Relaxed structures: ZrPt2S2Te4

Hydrostatic pressure was applied to ZrPt2S2Te4. The atoms and the lattice relaxed at each pressure.

ZrPt2S2Te4 (P3m1), relaxed in optPBE-vdW (VASP):
{"group": "P3m1", "cell": {"a": 3.884, "c": 17.559}, "sites": [["Pt", "1a", 0, 0, 0.0131], ["Pt", "1a", 0, 0, 0.3052], ["S", "1b", "1/3", "2/3", 0.076], ["S", "1c", "2/3", "1/3", 0.9495], ["Te", "1b", "1/3", "2/3", 0.3909], ["Te", "1b", "1/3", "2/3", 0.7873], ["Te", "1c", "2/3", "1/3", 0.221], ["Te", "1c", "2/3", "1/3", 0.5755], ["Zr", "1a", 0, 0, 0.6815]]}

ZrPt2S2Te4 (P3m1), relaxed in vdW-DF3-opt1 (Quantum ESPRESSO):
{"group": "P3m1", "cell": {"a": 3.839, "c": 16.521}, "sites": [["Pt", "1a", 0, 0, 0.0129], ["Pt", "1a", 0, 0, 0.3061], ["S", "1b", "1/3", "2/3", 0.0786], ["S", "1c", "2/3", "1/3", 0.9463], ["Te", "1b", "1/3", "2/3", 0.3955], ["Te", "1b", "1/3", "2/3", 0.7921], ["Te", "1c", "2/3", "1/3", 0.2177], ["Te", "1c", "2/3", "1/3", 0.5698], ["Zr", "1a", 0, 0, 0.6809]]}

ZrPt2S2Te4 (P3m1), relaxed in optB88-vdW (SIESTA):
{"group": "P3m1", "cell": {"a": 3.884, "c": 17.323}, "sites": [["Pt", "1a", 0, 0, 0.0113], ["Pt", "1a", 0, 0, 0.3049], ["S", "1b", "1/3", "2/3", 0.0759], ["S", "1c", "2/3", "1/3", 0.9458], ["Te", "1b", "1/3", "2/3", 0.3942], ["Te", "1b", "1/3", "2/3", 0.7906], ["Te", "1c", "2/3", "1/3", 0.2172], ["Te", "1c", "2/3", "1/3", 0.5765], ["Zr", "1a", 0, 0, 0.6835]]}

ZrPt2S2Te4 (P3m1), at 0.5 GPa, relaxed in r2SCAN+rVV10 (our DFT code):
{"group": "P3m1", "cell": {"a": 3.838, "c": 16.819}, "sites": [["Pt", "1a", 0, 0, 0.0137], ["Pt", "1a", 0, 0, 0.3049], ["S", "1b", "1/3", "2/3", 0.0779], ["S", "1c", "2/3", "1/3", 0.9486], ["Te", "1b", "1/3", "2/3", 0.3922], ["Te", "1b", "1/3", "2/3", 0.7905], ["Te", "1c", "2/3", "1/3", 0.2191], ["Te", "1c", "2/3", "1/3", 0.5719], ["Zr", "1a", 0, 0, 0.6812]]}

ZrPt2S2Te4 (P3m1), at 0.5 GPa, relaxed in rVV10 (our DFT code):
{"group": "P3m1", "cell": {"a": 3.901, "c": 16.971}, "sites": [["Pt", "1a", 0, 0, 0.0117], ["Pt", "1a", 0, 0, 0.3075], ["S", "1b", "1/3", "2/3", 0.0771], ["S", "1c", "2/3", "1/3", 0.9455], ["Te", "1b", "1/3", "2/3", 0.3961], ["Te", "1b", "1/3", "2/3", 0.7901], ["Te", "1c", "2/3", "1/3", 0.2198], ["Te", "1c", "2/3", "1/3", 0.5714], ["Zr", "1a", 0, 0, 0.6808]]}

ZrPt2S2Te4 (P3m1), at 0.5 GPa, relaxed in optPBE-vdW (VASP):
{"group": "P3m1", "cell": {"a": 3.879, "c": 17.266}, "sites": [["Pt", "1a", 0, 0, 0.0129], ["Pt", "1a", 0, 0, 0.306], ["S", "1b", "1/3", "2/3", 0.0769], ["S", "1c", "2/3", "1/3", 0.9482], ["Te", "1b", "1/3", "2/3", 0.3929], ["Te", "1b", "1/3", "2/3", 0.7884], ["Te", "1c", "2/3", "1/3", 0.2204], ["Te", "1c", "2/3", "1/3", 0.5733], ["Zr", "1a", 0, 0, 0.6809]]}

ZrPt2S2Te4 (P3m1), at 0.5 GPa, relaxed in optB88-vdW (SIESTA):
{"group": "P3m1", "cell": {"a": 3.879, "c": 17.143}, "sites": [["Pt", "1a", 0, 0, 0.0115], ["Pt", "1a", 0, 0, 0.3053], ["S", "1b", "1/3", "2/3", 0.0767], ["S", "1c", "2/3", "1/3", 0.9453], ["Te", "1b", "1/3", "2/3", 0.3954], ["Te", "1b", "1/3", "2/3", 0.7911], ["Te", "1c", "2/3", "1/3", 0.2167], ["Te", "1c", "2/3", "1/3", 0.575], ["Zr", "1a", 0, 0, 0.683]]}

ZrPt2S2Te4 (P3m1), at 1 GPa, relaxed in r2SCAN+rVV10 (our DFT code):
{"group": "P3m1", "cell": {"a": 3.834, "c": 16.646}, "sites": [["Pt", "1a", 0, 0, 0.0136], ["Pt", "1a", 0, 0, 0.3053], ["S", "1b", "1/3", "2/3", 0.0785], ["S", "1c", "2/3", "1/3", 0.9477], ["Te", "1b", "1/3", "2/3", 0.3935], ["Te", "1b", "1/3", "2/3", 0.7912], ["Te", "1c", "2/3", "1/3", 0.2186], ["Te", "1c", "2/3", "1/3", 0.5706], ["Zr", "1a", 0, 0, 0.6809]]}

ZrPt2S2Te4 (P3m1), at 1 GPa, relaxed in rVV10 (our DFT code):
{"group": "P3m1", "cell": {"a": 3.895, "c": 16.84}, "sites": [["Pt", "1a", 0, 0, 0.0115], ["Pt", "1a", 0, 0, 0.3078], ["S", "1b", "1/3", "2/3", 0.0775], ["S", "1c", "2/3", "1/3", 0.9448], ["Te", "1b", "1/3", "2/3", 0.397], ["Te", "1b", "1/3", "2/3", 0.7907], ["Te", "1c", "2/3", "1/3", 0.2194], ["Te", "1c", "2/3", "1/3", 0.5705], ["Zr", "1a", 0, 0, 0.6807]]}

ZrPt2S2Te4 (P3m1), at 1 GPa, relaxed in optPBE-vdW (VASP):
{"group": "P3m1", "cell": {"a": 3.875, "c": 17.027}, "sites": [["Pt", "1a", 0, 0, 0.0127], ["Pt", "1a", 0, 0, 0.3067], ["S", "1b", "1/3", "2/3", 0.0775], ["S", "1c", "2/3", "1/3", 0.9471], ["Te", "1b", "1/3", "2/3", 0.3947], ["Te", "1b", "1/3", "2/3", 0.7893], ["Te", "1c", "2/3", "1/3", 0.2199], ["Te", "1c", "2/3", "1/3", 0.5716], ["Zr", "1a", 0, 0, 0.6805]]}

ZrPt2S2Te4 (P3m1), at 1 GPa, relaxed in optB88-vdW (SIESTA):
{"group": "P3m1", "cell": {"a": 3.874, "c": 16.974}, "sites": [["Pt", "1a", 0, 0, 0.0112], ["Pt", "1a", 0, 0, 0.3058], ["S", "1b", "1/3", "2/3", 0.077], ["S", "1c", "2/3", "1/3", 0.9444], ["Te", "1b", "1/3", "2/3", 0.3966], ["Te", "1b", "1/3", "2/3", 0.7918], ["Te", "1c", "2/3", "1/3", 0.2164], ["Te", "1c", "2/3", "1/3", 0.5739], ["Zr", "1a", 0, 0, 0.6828]]}

ZrPt2S2Te4 (P3m1), at 1.5 GPa, relaxed in r2SCAN+rVV10 (our DFT code):
{"group": "P3m1", "cell": {"a": 3.829, "c": 16.505}, "sites": [["Pt", "1a", 0, 0, 0.0134], ["Pt", "1a", 0, 0, 0.3057], ["S", "1b", "1/3", "2/3", 0.0789], ["S", "1c", "2/3", "1/3", 0.947], ["Te", "1b", "1/3", "2/3", 0.3945], ["Te", "1b", "1/3", "2/3", 0.7919], ["Te", "1c", "2/3", "1/3", 0.2182], ["Te", "1c", "2/3", "1/3", 0.5696], ["Zr", "1a", 0, 0, 0.6807]]}

ZrPt2S2Te4 (P3m1), at 1.5 GPa, relaxed in rVV10 (our DFT code):
{"group": "P3m1", "cell": {"a": 3.889, "c": 16.728}, "sites": [["Pt", "1a", 0, 0, 0.0115], ["Pt", "1a", 0, 0, 0.308], ["S", "1b", "1/3", "2/3", 0.0779], ["S", "1c", "2/3", "1/3", 0.9442], ["Te", "1b", "1/3", "2/3", 0.3978], ["Te", "1b", "1/3", "2/3", 0.7913], ["Te", "1c", "2/3", "1/3", 0.219], ["Te", "1c", "2/3", "1/3", 0.5697], ["Zr", "1a", 0, 0, 0.6806]]}

ZrPt2S2Te4 (P3m1), at 1.5 GPa, relaxed in optPBE-vdW (VASP):
{"group": "P3m1", "cell": {"a": 3.87, "c": 16.852}, "sites": [["Pt", "1a", 0, 0, 0.0124], ["Pt", "1a", 0, 0, 0.3071], ["S", "1b", "1/3", "2/3", 0.078], ["S", "1c", "2/3", "1/3", 0.9462], ["Te", "1b", "1/3", "2/3", 0.3959], ["Te", "1b", "1/3", "2/3", 0.7902], ["Te", "1c", "2/3", "1/3", 0.2194], ["Te", "1c", "2/3", "1/3", 0.5704], ["Zr", "1a", 0, 0, 0.6804]]}

ZrPt2S2Te4 (P3m1), at 1.5 GPa, relaxed in vdW-DF3-opt1 (Quantum ESPRESSO):
{"group": "P3m1", "cell": {"a": 3.821, "c": 16.194}, "sites": [["Pt", "1a", 0, 0, 0.0124], ["Pt", "1a", 0, 0, 0.3071], ["S", "1b", "1/3", "2/3", 0.0795], ["S", "1c", "2/3", "1/3", 0.9443], ["Te", "1b", "1/3", "2/3", 0.3982], ["Te", "1b", "1/3", "2/3", 0.7938], ["Te", "1c", "2/3", "1/3", 0.2167], ["Te", "1c", "2/3", "1/3", 0.5674], ["Zr", "1a", 0, 0, 0.6806]]}

ZrPt2S2Te4 (P3m1), at 1.5 GPa, relaxed in optB88-vdW (SIESTA):
{"group": "P3m1", "cell": {"a": 3.87, "c": 16.828}, "sites": [["Pt", "1a", 0, 0, 0.0112], ["Pt", "1a", 0, 0, 0.3062], ["S", "1b", "1/3", "2/3", 0.0776], ["S", "1c", "2/3", "1/3", 0.9439], ["Te", "1b", "1/3", "2/3", 0.3977], ["Te", "1b", "1/3", "2/3", 0.7922], ["Te", "1c", "2/3", "1/3", 0.216], ["Te", "1c", "2/3", "1/3", 0.5727], ["Zr", "1a", 0, 0, 0.6824]]}
